Computed properties of Tl2HgBiF6 (Fm-3m)

Tl2HgBiF6 was built from Rb2HgBiF6 (Fm-3m) by replacing Rb by Tl.

Quantum ESPRESSO relaxed the cell in PBEsol, with PseudoDojo 0.4.1 norm-conserving PBEsol pseudopotentials, cutoffs of 80 Ry for the orbitals and 320 Ry for the density, and Gaussian smearing of 0.1 eV. A copy was also relaxed with the machine-learned potential PET-MAD-S 1.6.

Computing times, on virtual CPUs of a shared server
Method | k-points | One run
PBEsol (Quantum ESPRESSO) | 6×6×6 | 2.1 min on 6 CPUs
revTPSS (VASP) | 6×6×6 | not given
PET-MAD-S 1.6 | n/a | under 1 s on 1 CPU
One run is the wall time to compute the 10-atom cell from scratch, at fixed geometry with those k-points, plus any analysis of its bands, orbitals and charges, which differs between methods.

A machine-learned potential finds that this structure, once disturbed, distorts and gains at least 102 meV per atom. The density of states is a broadened average over interpolated bands, and can be 20% or more from the value at the Fermi level itself.

data_Tl2HgBiF6
_symmetry_space_group_name_H-M 'Fm-3m'
_symmetry_Int_Tables_number 225
_cell_length_a 9.367
_cell_length_b 9.367
_cell_length_c 9.367
_cell_angle_alpha 90
_cell_angle_beta 90
_cell_angle_gamma 90
loop_
_atom_site_label
_atom_site_fract_x
_atom_site_fract_y
_atom_site_fract_z
F1 0 0 0.239
Tl1 0.25 0.25 0.25
Hg1 0 0 0.5
Bi1 0 0 0

Property | PBEsol | PET-MAD-S 1.6
Formation energy (eV/atom) | −1.730 | −1.908
Volume per atom (Å³) | 20.54 | 21.02
Density of states at E_F (states/eV per atom) | 0.28 | n/a

It has no band gap in PBEsol, and the states at the Fermi level are mainly Hg s and F p.

At 0 K, PET-MAD-S 1.6 finds it unstable, with imaginary vibration at the zone centre (down to 103i cm⁻¹).